Relaxed structures: Zr3TiN4

Biaxial strain was applied to Zr3TiN4 in the (001) plane. Positive strain is tensile. The atoms and the rest of the lattice relaxed, so that the only stress is the imposed one.

Zr3TiN4 (P4/mmm), relaxed in PBE:
{"group": "P4/mmm", "cell": {"a": 3.204, "c": 9.033}, "sites": [["N", "1c", 0.5, 0.5, 0], ["N", "1d", 0.5, 0.5, 0.5], ["N", "2g", 0, 0, 0.2573], ["Ti", "1b", 0, 0, 0.5], ["Zr", "1a", 0, 0, 0], ["Zr", "2h", 0.5, 0.5, 0.2584]]}

Zr3TiN4 (P4/mmm), -0.75% biaxial strain in the (001) plane, relaxed in PBE:
{"group": "P4/mmm", "cell": {"a": 3.18, "c": 9.066}, "sites": [["N", "1c", 0.5, 0.5, 0], ["N", "1d", 0.5, 0.5, 0.5], ["N", "2g", 0, 0, 0.2573], ["Ti", "1b", 0, 0, 0.5], ["Zr", "1a", 0, 0, 0], ["Zr", "2h", 0.5, 0.5, 0.2586]]}

Zr3TiN4 (P4/mmm), +0.75% biaxial strain in the (001) plane, relaxed in PBE:
{"group": "P4/mmm", "cell": {"a": 3.228, "c": 9.0}, "sites": [["N", "1c", 0.5, 0.5, 0], ["N", "1d", 0.5, 0.5, 0.5], ["N", "2g", 0, 0, 0.2574], ["Ti", "1b", 0, 0, 0.5], ["Zr", "1a", 0, 0, 0], ["Zr", "2h", 0.5, 0.5, 0.2582]]}

Zr3TiN4 (P4/mmm), +1.5% biaxial strain in the (001) plane, relaxed in PBE:
{"group": "P4/mmm", "cell": {"a": 3.252, "c": 8.967}, "sites": [["N", "1c", 0.5, 0.5, 0], ["N", "1d", 0.5, 0.5, 0.5], ["N", "2g", 0, 0, 0.2575], ["Ti", "1b", 0, 0, 0.5], ["Zr", "1a", 0, 0, 0], ["Zr", "2h", 0.5, 0.5, 0.258]]}

Zr3TiN4 (P4/mmm), +1.5% biaxial strain in the (001) plane, other dimensions held, relaxed in PBE:
{"group": "P4/mmm", "cell": {"a": 3.252, "c": 9.033}, "sites": [["N", "1c", 0.5, 0.5, 0], ["N", "1d", 0.5, 0.5, 0.5], ["N", "2g", 0, 0, 0.2573], ["Ti", "1b", 0, 0, 0.5], ["Zr", "1a", 0, 0, 0], ["Zr", "2h", 0.5, 0.5, 0.2585]]}
